Crystal record: Ta4Os (I4/m)

This crystal was built from Ta4Ru (I4/m) by replacing Ru by Os.

Our DFT code relaxed the cell in r2SCAN, with our DFT code's soft PAW datasets, plane waves to 500 eV, Gaussian smearing of 0.1 eV. A copy was also relaxed with the hybrid HSE06 (our DFT code), PBEsol (our DFT code) and the hybrid HISS+SOC (our DFT code).

Computing times, on virtual CPUs of a shared AMD EPYC server
Method | k-points | One run
r2SCAN (our DFT code) | 12×12×12 | 78 s on 1 CPU
r2SCAN (VASP) | 12×12×12 | not given
PBEsol (our DFT code) | 12×12×12 | 59 s on 1 CPU
mBEEF (VASP) | 12×12×12 | not given
r2SCAN+rVV10 (our DFT code) | 12×12×12 | 49 s on 1 CPU
HSE06 (our DFT code) | 10×10×10 | 39 s on 8 CPUs
HISS+SOC (our DFT code) | 10×10×10 | 2.6 min on 16 CPUs
One run is the wall time to compute the 5-atom cell from scratch, at fixed geometry with those k-points, plus any analysis of its bands, orbitals and charges, which differs between methods.

HSE06 tends to make a metal's bands too wide and its moments too large, so a GGA is often nearer to measurement. HISS+SOC tends to make a metal's bands too wide and its moments too large, so a GGA is often nearer to measurement. HISS is a doubly range-separated hybrid on PBE, with exact exchange only at middle range. The density of states is a broadened average over interpolated bands, and can be 20% or more from the value at the Fermi level itself.

The crystal is tetragonal (I4/m). Its primitive cell in fractional coordinates:
a, b, c = 5.415, 5.415, 5.415 Å; α, β, γ = 94.97°, 94.97°, 145.75°
Os 0 0 0
Ta 0.2058 0.4036 0.6094
Ta 0.7942 0.5964 0.3906
Ta 0.5964 0.2058 0.8021
Ta 0.4036 0.7942 0.1979

Property | Method and value
Formation energy (eV/atom) | r2SCAN gives −0.275, HSE06 gives −0.330, PBEsol gives −0.229
Volume per atom (Å³) | r2SCAN gives 17.08, HSE06 gives 17.07, PBEsol gives 16.77, HISS+SOC gives 17.06
Bulk modulus (GPa) | r2SCAN gives 241, HSE06 gives 246, PBEsol gives 247
Density of states at E_F (states/eV per atom) | r2SCAN gives 0.55, HSE06 gives 0.46, PBEsol gives 0.58, HISS+SOC gives 0.45
Shear modulus (GPa) | r2SCAN gives 93, HSE06 gives 100, PBEsol gives 94
Debye temperature from elasticity (K) | r2SCAN gives 297, HSE06 gives 307, PBEsol gives 298
Highest phonon at Γ (cm⁻¹) | HSE06 gives 203, PBEsol gives 199

It has no band gap in r2SCAN, and the states at the Fermi level are mainly Ta d. It has none in HSE06 or HISS+SOC either.

At 0 K, PBEsol finds no imaginary vibration at the zone centre.